Relaxed structures: Ta2W2CN3

Films of Ta2W2CN3 with (100) faces were cut to different thicknesses. Each has the bulk's composition, and bare surfaces. Indices refer to the conventional cell of the ordered crystal (Imm2). The in-plane lattice was held at the bulk's, and all atoms relaxed.

Ta2W2CN3 (Imm2), relaxed in PBEsol (Quantum ESPRESSO):
{"group": "Imm2", "cell": {"a": 2.913, "b": 11.375, "c": 5.029}, "sites": [["C", "2b", 0, 0.5, 0.672], ["N", "2a", 0, 0, 0.6672], ["N", "4d", 0, 0.2487, 0.6648], ["Ta", "4d", 0, 0.1247, 0.9998], ["W", "4d", 0, 0.3755, 0.9991]]}

The (100) surface of Ta2W2CN3 (Imm2), 4.4 Å film, relaxed in r2SCAN (VASP):
24
Lattice="5.057 0 0 0 11.4392 0 0 0 15.9159" pbc="T T F"
C 0.787 0 6.555
W 2.29 1.406 6.645
N 0.938 2.904 6.631
Ta 2.53 4.272 6.567
N 1.054 5.72 6.615
Ta 2.53 7.167 6.567
N 0.938 8.535 6.631
W 2.29 10.033 6.645
N 3.287 0 7.958
Ta 4.971 1.422 7.958
N 3.439 2.913 7.958
W 0.113 4.299 7.958
C 3.52 5.72 7.958
W 0.113 7.14 7.958
N 3.439 8.526 7.958
Ta 4.971 10.017 7.958
W 2.29 1.406 9.271
N 0.938 2.904 9.285
Ta 2.53 4.272 9.349
N 1.054 5.72 9.301
Ta 2.53 7.167 9.349
N 0.938 8.535 9.285
W 2.29 10.033 9.271
C 0.787 0 9.361

The (100) surface of Ta2W2CN3 (Imm2), 4.4 Å film, relaxed in PBEsol (Quantum ESPRESSO):
24
Lattice="5.0287 0 0 0 11.3748 0 0 0 15.9159" pbc="T T F"
C 0.802 0 6.569
N 0.932 2.882 6.641
Ta 2.508 4.25 6.573
N 1.029 5.687 6.628
Ta 2.508 7.125 6.573
N 0.932 8.492 6.641
W 2.297 1.404 6.652
W 2.297 9.971 6.652
N 3.278 0 7.958
Ta 4.946 1.419 7.958
N 3.411 2.899 7.958
W 0.104 4.276 7.958
C 3.477 5.687 7.958
W 0.104 7.098 7.958
N 3.411 8.476 7.958
Ta 4.946 9.956 7.958
C 0.802 0 9.347
W 2.297 1.404 9.264
N 0.932 2.882 9.275
Ta 2.508 4.25 9.343
N 1.029 5.687 9.288
Ta 2.508 7.125 9.343
N 0.932 8.492 9.275
W 2.297 9.971 9.264

The (100) surface of Ta2W2CN3 (Imm2), 5.8 Å film, relaxed in r2SCAN (VASP):
32
Lattice="5.057 0 0 0 11.4392 0 0 0 17.3739" pbc="T T F"
C 0.924 0 6.606
N 0.95 2.849 6.647
Ta 2.432 4.266 6.576
N 0.943 5.72 6.608
Ta 2.432 7.173 6.576
N 0.95 8.59 6.647
W 2.391 1.378 6.652
W 2.391 10.061 6.652
N 3.384 0 7.933
Ta 5.041 1.427 7.924
N 3.391 2.866 7.922
W 0.005 4.297 7.914
C 3.41 5.72 7.896
W 0.005 7.143 7.914
N 3.391 8.573 7.922
Ta 5.041 10.012 7.924
Ta 2.512 4.293 9.45
N 0.856 5.72 9.441
Ta 2.512 7.146 9.45
C 0.882 0 9.478
W 2.534 1.423 9.46
N 0.863 2.853 9.452
N 0.863 8.586 9.452
W 2.534 10.016 9.46
N 3.479 2.871 10.727
W 4.92 4.341 10.722
W 4.92 7.098 10.722
N 3.479 8.568 10.727
N 3.471 0 10.766
Ta 4.961 1.453 10.798
C 3.453 5.72 10.768
Ta 4.961 9.986 10.798

The (100) surface of Ta2W2CN3 (Imm2), 5.8 Å film, relaxed in PBEsol (Quantum ESPRESSO):
32
Lattice="5.0287 0 0 0 11.3748 0 0 0 17.3739" pbc="T T F"
C 0.924 0 6.603
Ta 2.428 4.252 6.588
N 0.932 5.687 6.638
Ta 2.428 7.123 6.588
W 2.384 1.387 6.666
N 0.946 2.839 6.658
N 0.946 8.536 6.658
W 2.384 9.988 6.666
N 3.357 0 7.944
Ta 5.007 1.419 7.918
N 3.367 2.855 7.941
W 0.008 4.269 7.925
C 3.384 5.687 7.923
W 0.008 7.106 7.925
N 3.367 8.52 7.941
Ta 5.007 9.956 7.918
W 2.522 1.419 9.449
N 0.852 2.833 9.433
N 0.842 5.687 9.43
N 0.852 8.542 9.433
W 2.522 9.956 9.449
C 0.87 0 9.451
Ta 2.493 4.268 9.455
Ta 2.493 7.106 9.455
N 3.446 0 10.736
N 3.46 2.848 10.716
W 4.899 4.3 10.708
W 4.899 7.074 10.708
N 3.46 8.527 10.716
Ta 4.943 1.436 10.786
C 3.439 5.687 10.771
Ta 4.943 9.939 10.786

The (100) surface of Ta2W2CN3 (Imm2), 7.3 Å film, relaxed in r2SCAN (VASP):
40
Lattice="5.057 0 0 0 11.4392 0 0 0 18.8319" pbc="T T F"
C 0.915 0 6.59
W 2.383 1.382 6.623
Ta 2.456 4.265 6.575
N 0.967 5.72 6.634
Ta 2.456 7.174 6.575
W 2.383 10.058 6.623
N 0.956 2.86 6.651
N 0.956 8.579 6.651
Ta 5.013 1.422 7.912
N 3.389 2.864 7.949
W 0.028 4.3 7.933
C 3.438 5.72 7.909
W 0.028 7.14 7.933
N 3.389 8.575 7.949
Ta 5.013 10.017 7.912
N 3.349 0 7.969
C 0.806 0 9.416
W 2.493 1.424 9.416
N 0.825 2.884 9.416
Ta 2.554 4.292 9.416
N 0.865 5.72 9.416
Ta 2.554 7.147 9.416
N 0.825 8.555 9.416
W 2.493 10.015 9.416
N 3.349 0 10.863
Ta 5.013 1.422 10.92
N 3.389 2.864 10.883
W 0.028 4.3 10.899
C 3.438 5.72 10.923
W 0.028 7.14 10.899
N 3.389 8.575 10.883
Ta 5.013 10.017 10.92
C 0.915 0 12.242
W 2.383 1.382 12.208
N 0.956 2.86 12.18
N 0.967 5.72 12.198
N 0.956 8.579 12.18
W 2.383 10.058 12.208
Ta 2.456 4.265 12.257
Ta 2.456 7.174 12.257

The (100) surface of Ta2W2CN3 (Imm2), 7.3 Å film, relaxed in PBEsol (Quantum ESPRESSO):
40
Lattice="5.0287 0 0 0 11.3748 0 0 0 18.8319" pbc="T T F"
C 0.909 0 6.6
W 2.374 1.387 6.646
Ta 2.452 4.247 6.584
Ta 2.452 7.128 6.584
W 2.374 9.988 6.646
N 0.951 2.848 6.668
N 0.962 5.687 6.661
N 0.951 8.527 6.668
Ta 4.981 1.416 7.919
W 0.031 4.273 7.941
C 3.417 5.687 7.925
W 0.031 7.102 7.941
Ta 4.981 9.959 7.919
N 3.323 0 7.985
N 3.368 2.853 7.964
N 3.368 8.522 7.964
C 0.801 0 9.416
W 2.474 1.419 9.416
N 0.817 2.868 9.416
Ta 2.536 4.268 9.416
N 0.854 5.687 9.416
Ta 2.536 7.107 9.416
N 0.817 8.507 9.416
W 2.474 9.955 9.416
N 3.323 0 10.847
Ta 4.981 1.416 10.913
N 3.368 2.853 10.868
W 0.031 4.273 10.891
C 3.417 5.687 10.907
W 0.031 7.102 10.891
N 3.368 8.522 10.868
Ta 4.981 9.959 10.913
C 0.909 0 12.231
W 2.374 1.387 12.186
N 0.951 2.848 12.163
Ta 2.452 4.247 12.247
N 0.962 5.687 12.171
Ta 2.452 7.128 12.247
N 0.951 8.527 12.163
W 2.374 9.988 12.186
